Crystal record: HgInGaTe4 (Ama2)

This crystal was modelled from HgInGaTe4 (I-4; itself made from HgGa2Te4 by substitution) by rearranging the Ga and Hg atoms into a pattern of space group Ama2.

Structure relaxed by PBEsol in the program GPAW. Also run on that structure: mBJ (VASP). Relaxed separately: the machine-learned potential PET-MAD-S 1.6+D3(BJ).

Computing times, on virtual CPUs of a shared server
Method | k-points | One run
PBEsol (GPAW) | 4×4×3 | 2.5 min on 4 CPUs
mBJ (VASP) | 4×4×3 | not given
PET-MAD-S 1.6+D3(BJ) | n/a | under 1 s on 1 CPU
One run is the wall time to compute the 14-atom cell from scratch, at fixed geometry with those k-points, plus any analysis of its bands, orbitals and charges, which differs between methods.

Spin-orbit coupling is left out of the properties listed below, though the crystal holds Hg and Te.

The crystal is orthorhombic (Ama2). Its primitive cell in POSCAR format:
HgInGaTe4
1.0
-3.0481 3.0481 6.1801
3.0481 -3.0481 6.1801
6.1022 6.1022 0
Ga Hg In Te
2 2 2 8
Direct
0.4918 0.4918 0
0.4918 0.4918 0.5
0.008 0.008 0.5
0.008 0.008 0
0.0173 0.4805 0.25
0.4805 0.0173 0.75
0.611 0.1212 0.0294
0.1212 0.611 0.5294
0.6098 0.6402 0.25
0.0941 0.1942 0.75
0.1942 0.0941 0.25
0.6402 0.6098 0.75
0.611 0.1212 0.4706
0.1212 0.611 0.9706

At 0 K, PET-MAD-S 1.6+D3(BJ) finds no imaginary vibration at the zone centre. In PBEsol another ordering, of space group C2, lies 32 meV/atom lower.

Property | Method and value
Band gap (eV) | PBEsol gives 0.00, mBJ gives 0.40
Formation energy (eV/atom) | PBEsol gives −0.242, PET-MAD-S 1.6+D3(BJ) gives −0.359
Volume per atom (Å³) | PBEsol gives 32.84, PET-MAD-S 1.6+D3(BJ) gives 33.47
Bulk modulus (GPa) | PET-MAD-S 1.6+D3(BJ) gives 29
Harmonic-mean electron mass (m_e) | mBJ gives 0.186
Harmonic-mean hole mass (m_e) | mBJ gives 0.25

It has no band gap in PBEsol.